Computed properties of LuZnAsO (P4/nmm)

LuZnAsO was derived from LaZnAsO (P4/nmm) by replacing La by Lu.

How was it computed?
Our DFT code relaxed the cell in r2SCAN, with our DFT code's soft PAW datasets, plane waves to 500 eV, Gaussian smearing of 0.02 eV. That geometry also served for the hybrid HSE06 (VASP).

Computing times, on virtual CPUs of a shared AMD EPYC server
Method | k-points | One run
r2SCAN (our DFT code) | 7×7×3 | 26 s on 1 CPU
LAK (VASP) | 7×7×3 | not given
DD-PBE0 (VASP) | 4×4×2 | not given
HSE06 (VASP) | 4×4×2 | not given
One run is the wall time to compute the 8-atom cell from scratch, at fixed geometry with those k-points, plus any analysis of its bands, orbitals and charges, which differs between methods. One run of DD-PBE0 (VASP) leaves out the run for its permittivity.

For the thermal conductivity, force constants were fitted to randomly displaced supercells, with k-meshes of their own, for the phonons' Boltzmann equation with three-phonon, four-phonon and isotope scattering. The crystal is perfect, ordered and at its 0 K volume, and conduction and scattering by electrons are left out. With r2SCAN or PBEsol, half of about 90 measured crystals came within a fifth and nine in ten within a factor of 2, not counting the softest and most anharmonic, for which no value is given. A learned potential lacks long-range dipole forces, and is typically 10 to 25% from DFT.

Where are the atoms?
The crystal is tetragonal (P4/nmm). Its primitive cell in extended XYZ format, in Å:
8
Lattice="3.8806 0 0 0 3.8806 0 0 0 8.7987" pbc="T T T"
O 0 0 4.399
O 1.94 1.94 4.399
Zn 0 0 0
Zn 1.94 1.94 0
As 1.94 0 7.174
As 0 1.94 1.625
Lu 1.94 0 3.349
Lu 0 1.94 5.449

What does the calculation predict?
Band gap (eV): r2SCAN gives 1.51, HSE06 gives 1.73
Formation energy (eV/atom): r2SCAN gives −1.968
Volume per atom (Å³): r2SCAN gives 16.56
Mean lattice thermal conductivity at 300 K (W/(m K)): r2SCAN gives 4.98

In r2SCAN the gap is nearly direct; the valence edge is mainly As p. The machine-learned potential PET-MAD-S 1.6 disagrees on the mean lattice thermal conductivity at 300 K, giving 3.34 W/(m K). LDA in the program GPAW disagrees on the band gap, giving 0.96 eV.

What is known of its stability?
At 0 K, r2SCAN finds no imaginary vibration at the zone centre.